Relaxed structures: CrMnSb2

In CrMnSb2, one Mn atom in 8 was replaced by V or Fe. All runs used one cell of 32 atoms, in which the atoms and the lattice relaxed.

CrMnSb2 (Pnnm), spin-polarized, relaxed in r2SCAN:
{"group": "Pnnm", "cell": {"a": 6.008, "b": 7.024, "c": 4.074}, "sites": [["Cr", "2a", 0, 0, 0], ["Mn", "2d", 0, 0.5, 0.5], ["Sb", "4g", 0.2473, 0.6651, 0]]}

V substituting for Mn in CrMnSb2 (Pnnm), 1 in 8, spin-polarized, relaxed in r2SCAN:
{"group": "C2/m", "cell": {"a": 12.084, "b": 16.239, "c": 9.253, "beta": 130.75}, "sites": [["Cr", "4e", 0.25, 0.25, 0], ["Cr", "4i", 0.2474, 0, 0.9989], ["Cr", "8j", 0.249, 0.3748, 0.4997], ["Mn", "2a", 0, 0, 0], ["Mn", "4g", 0, 0.2508, 0], ["Mn", "4h", 0, 0.1231, 0.5], ["Mn", "4h", 0, 0.374, 0.5], ["Sb", "4i", 0.2053, 0.5, 0.6644], ["Sb", "4i", 0.2101, 0, 0.6692], ["Sb", "8j", 0.0403, 0.1254, 0.834], ["Sb", "8j", 0.0427, 0.3758, 0.8354], ["Sb", "8j", 0.206, 0.2489, 0.6648], ["V", "2b", 0, 0.5, 0]]}

V substituting for Mn in CrMnSb2 (Pnnm), 1 in 8, spin-polarized, relaxed in PBEsol:
{"group": "C2/m", "cell": {"a": 11.111, "b": 15.941, "c": 8.839, "beta": 128.92}, "sites": [["Cr", "4e", 0.25, 0.25, 0], ["Cr", "4i", 0.2493, 0, 0.0004], ["Cr", "8j", 0.2495, 0.3759, 0.4995], ["Mn", "2b", 0, 0.5, 0], ["Mn", "4g", 0, 0.2504, 0], ["Mn", "4h", 0, 0.1255, 0.5], ["Mn", "4h", 0, 0.3737, 0.5], ["Sb", "4i", 0.0397, 0.5, 0.3342], ["Sb", "4i", 0.0406, 0, 0.3354], ["Sb", "8j", 0.0426, 0.2496, 0.3345], ["Sb", "8j", 0.2078, 0.3753, 0.1656], ["Sb", "8j", 0.2085, 0.1261, 0.1668], ["V", "2a", 0, 0, 0]]}

Fe substituting for Mn in CrMnSb2 (Pnnm), 1 in 8, spin-polarized, relaxed in r2SCAN:
{"group": "C2/m", "cell": {"a": 11.896, "b": 16.323, "c": 9.203, "beta": 130.25}, "sites": [["Cr", "4e", 0.25, 0.25, 0], ["Cr", "4i", 0.2435, 0, 0.9993], ["Cr", "8j", 0.2486, 0.3746, 0.4976], ["Fe", "2a", 0, 0, 0], ["Mn", "2b", 0, 0.5, 0], ["Mn", "4g", 0, 0.2517, 0], ["Mn", "4h", 0, 0.1244, 0.5], ["Mn", "4h", 0, 0.3759, 0.5], ["Sb", "4i", 0.2064, 0, 0.6668], ["Sb", "4i", 0.2097, 0.5, 0.6655], ["Sb", "8j", 0.0381, 0.1249, 0.8357], ["Sb", "8j", 0.0433, 0.376, 0.8362], ["Sb", "8j", 0.2051, 0.25, 0.6648]]}

Fe substituting for Mn in CrMnSb2 (Pnnm), 1 in 8, spin-polarized, relaxed in PBEsol:
{"group": "C2/m", "cell": {"a": 11.046, "b": 15.882, "c": 8.818, "beta": 128.77}, "sites": [["Cr", "4e", 0.25, 0.25, 0], ["Cr", "4i", 0.2471, 0.5, 0.9997], ["Cr", "8j", 0.249, 0.1256, 0.498], ["Fe", "2b", 0, 0.5, 0], ["Mn", "2a", 0, 0, 0], ["Mn", "4g", 0, 0.2484, 0], ["Mn", "4h", 0, 0.1234, 0.5], ["Mn", "4h", 0, 0.3753, 0.5], ["Sb", "4i", 0.208, 0.5, 0.6672], ["Sb", "4i", 0.2125, 0, 0.6691], ["Sb", "8j", 0.0387, 0.3757, 0.8357], ["Sb", "8j", 0.0424, 0.1243, 0.8347], ["Sb", "8j", 0.2065, 0.2497, 0.6662]]}
